Trigonal Cd5HgS5Te from first principles

Cd5HgS5Te was modelled from Cd5ZnS5Te (P3m1; itself made from CdS by substitution) by replacing Zn by Hg.

How was it computed?
VASP relaxed the cell in PBEsol, with PBE PAW potentials (S, Cd, Te, Hg), a 450 eV cutoff, Gaussian smearing of 0.02 eV. A copy was also relaxed with the hybrid HSE06 (VASP).

Computing times, on virtual CPUs of a shared Intel Xeon server
Method | k-points | One run
PBEsol (VASP) | 7×7×1 | not given
r2SCAN (GPAW) | 7×7×1 | 2 min on 8 CPUs
M08-HX (VASP) | 4×4×1 | not given
HSE06 (VASP) | 4×4×1 | not given
One run is the wall time to compute the 12-atom cell from scratch, at fixed geometry with those k-points, plus any analysis of its bands, orbitals and charges, which differs between methods. Semilocal runs correct the energies, forces and stresses of HSE06 (VASP) for a coarse k-mesh, and a single run's time leaves them out.

Spin-orbit coupling is left out of the properties listed below, though the crystal holds Hg and Te. The formation energy's elemental references include the S8 molecule. The HSE06 k-mesh is coarse, which can put its gap about 0.1 eV off.

Where are the atoms?
data_Cd5HgS5Te
_symmetry_space_group_name_H-M 'P3m1'
_symmetry_Int_Tables_number 156
_cell_length_a 4.205
_cell_length_b 4.205
_cell_length_c 20.651
_cell_angle_alpha 90
_cell_angle_beta 90
_cell_angle_gamma 120
loop_
_atom_site_label
_atom_site_fract_x
_atom_site_fract_y
_atom_site_fract_z
S1 0.3333 0.6667 0.2881
S2 0 0 0.1251
S3 0 0 0.4481
S4 0.3333 0.6667 0.9648
S5 0 0 0.8044
Hg1 0.3333 0.6667 0.1639
Cd1 0 0 0.0023
Cd2 0.3333 0.6667 0.4853
Cd3 0 0 0.3249
Cd4 0.3333 0.6667 0.8423
Cd5 0 0 0.6831
Te1 0.3333 0.6667 0.6218

What does the calculation predict?
Method | Band gap (eV) | Formation energy (eV/atom) | Volume per atom (Å³) | Bulk modulus (GPa)
PBEsol | 0.00 | −0.480 | 26.36 | 56
HSE06 | 0.53 | −0.605 | 27.10 | n/a

It has no band gap in PBEsol. M08-HX typically makes a semiconductor's gap 2.1 eV too wide. The hybrid M08-HX in the program VASP disagrees on the band gap, giving 2.58 eV. LMBJ in the program VASP has no result, as it failed a test of convergence.

What is known of its stability?
At 0 K, PBEsol finds no imaginary vibration at the zone centre.